Crystal record: Cu2VTe2S2 (Cmm2)

Cu2VTe2S2 was derived from Cu2VS4 (P-42m) by replacing 50% of the S by Te in an ordered pattern.

Our DFT code relaxed the cell in r2SCAN+D3(BJ), with our DFT code's soft PAW datasets, plane waves to 500 eV, Gaussian smearing of 0.1 eV. That geometry also served for the hybrid HSEsol (our DFT code). A copy was also relaxed with the hybrid HSE06+D3(BJ) (our DFT code) and rVV10 (our DFT code).

Computing times, on virtual CPUs of a shared AMD EPYC server
Method | k-points | One run
r2SCAN+D3(BJ) (our DFT code) | 7×7×8 | 2.1 min on 1 CPU
r2SCAN+D3(BJ) (VASP) | 7×7×8 | not given
rVV10 (our DFT code) | 7×7×8 | 72 s on 1 CPU
r2SCAN (our DFT code) | 7×7×8 | 76 s on 1 CPU
SCAN+rVV10 (VASP) | 7×7×8 | not given
HSEsol (our DFT code) | 6×6×7 | 2 min on 6 CPUs
HSE06+D3(BJ) (our DFT code) | 6×6×7 | 66 s on 6 CPUs
PBEsol+DMFT (w2dynamics) | 6×6×6 | not given
One run is the wall time to compute the 7-atom cell from scratch, at fixed geometry with those k-points, plus any analysis of its bands, orbitals and charges, which differs between methods. DMFT's k-points and times are for primitive cells, which can have fewer atoms, and one run covers its bands and all the iterations of its loop.

The formation energy's elemental references include the S8 molecule. HSE06+D3(BJ) (our DFT code): In tests on layered crystals, this functional made a layer's own lattice about 1% too small, and put the layers about 3% too close. HSE06+D3(BJ) tends to make a metal's bands too wide and its moments too large, so a GGA is often nearer to measurement. HSEsol tends to make a metal's bands too wide and its moments too large, so a GGA is often nearer to measurement. HSEsol is HSE06's screened hybrid on PBEsol in place of PBE. The density of states is a broadened average over interpolated bands, and can be 20% or more from the value at the Fermi level itself.

The crystal is orthorhombic (Cmm2). Its primitive cell in POSCAR format:
Cu2VTe2S2
1.0
-5.4579 0.3327 0
0.3327 -5.4579 0
0 0 5.5704
Te S V Cu
2 2 1 2
Direct
0.2608 0.2608 0.2711
0.7392 0.7392 0.2711
0.2176 0.7824 0.7534
0.7824 0.2176 0.7534
0 0 0.9683
0.5 0 0.9914
0 0.5 0.9914

Property | r2SCAN+D3(BJ) | HSE06+D3(BJ) | rVV10 | HSEsol
Formation energy (eV/atom) | −0.420 | −0.346 | −0.380 | n/a
Volume per atom (Å³) | 23.62 | 21.99 | 24.51 | n/a
Bulk modulus (GPa) | n/a | n/a | 27 | n/a
Density of states within 0.4 eV of E_F (states/eV per atom) | 0.48 | 0.21 | 0.52 | 0.33
Shear modulus (GPa) | n/a | n/a | 13 | n/a

It has no band gap in r2SCAN+D3(BJ). It has none in HSEsol or HSE06+D3(BJ) either. Dynamical mean-field theory (PBEsol+DMFT in w2dynamics; U = 4.9 eV and J = 0.64 eV on V d; a static U of 3 eV on S p and 2 eV on Te p) describes the paramagnet at 600 K. Such results depend on U and J, and some true Mott insulators stay metals. The paramagnet is a Fermi liquid. It has a mass enhancement of 1.0 and no large unscreened d moment.

At 0 K, r2SCAN+D3(BJ) finds no imaginary vibration at the zone centre. Its r2SCAN+D3(BJ) energy of mixing from Cu2VS4 and Cu2VTe4 in the P-42m structure is −25 meV/atom.